Monoclinic TaNb5N6 from first principles

The starting structure is that of NbN (Fm-3m), with 1/6 of the Nb replaced by Ta in one ordered arrangement.

Method
We optimised the atoms and lattice with plane-wave PBEsol in VASP, keeping the symmetry. For comparison we relaxed it with the machine-learned potential PET-MAD-S 1.6.

Computing times, on virtual CPUs of a shared server
Method | k-points | One run
PBEsol (VASP) | 10×6×10 | 3.8 min on 12 CPUs
PET-MAD-S 1.6 | n/a | 2.5 s on 1 CPU
One run is the wall time to compute the 12-atom cell from scratch, at fixed geometry with those k-points, plus any analysis of its bands, orbitals and charges, which differs between methods.

A machine-learned potential finds that this structure, once disturbed, distorts and gains at least 10 meV per atom. The density of states is a broadened average over interpolated bands, and can be 20% or more from the value at the Fermi level itself.

Properties
Property | PBEsol | PET-MAD-S 1.6
Formation energy (eV/atom) | −1.216 | −1.169
Volume per atom (Å³) | 10.52 | 10.81
Bulk modulus (GPa) | n/a | 259
Density of states within 0.4 eV of E_F (states/eV per atom) | 0.38 | n/a

It has no band gap in PBEsol, and the states at the Fermi level are mainly Nb d.

Stability
At 0 K, PET-MAD-S 1.6 finds it unstable, with imaginary vibration at the zone centre (down to 163i cm⁻¹).

Structure
data_TaNb5N6
_symmetry_space_group_name_H-M 'C2/m'
_symmetry_Int_Tables_number 12
_cell_length_a 16.063
_cell_length_b 3.076
_cell_length_c 5.401
_cell_angle_alpha 90
_cell_angle_beta 108.84
_cell_angle_gamma 90
loop_
_atom_site_label
_atom_site_fract_x
_atom_site_fract_y
_atom_site_fract_z
N1 0.2559 0 0.2781
N2 0.4195 0 0.1079
N3 0.0849 0 0.4273
Nb1 0.6623 0 0.3013
Nb2 0.827 0 0.144
Nb3 0 0 0
Ta1 0 0.5 0.5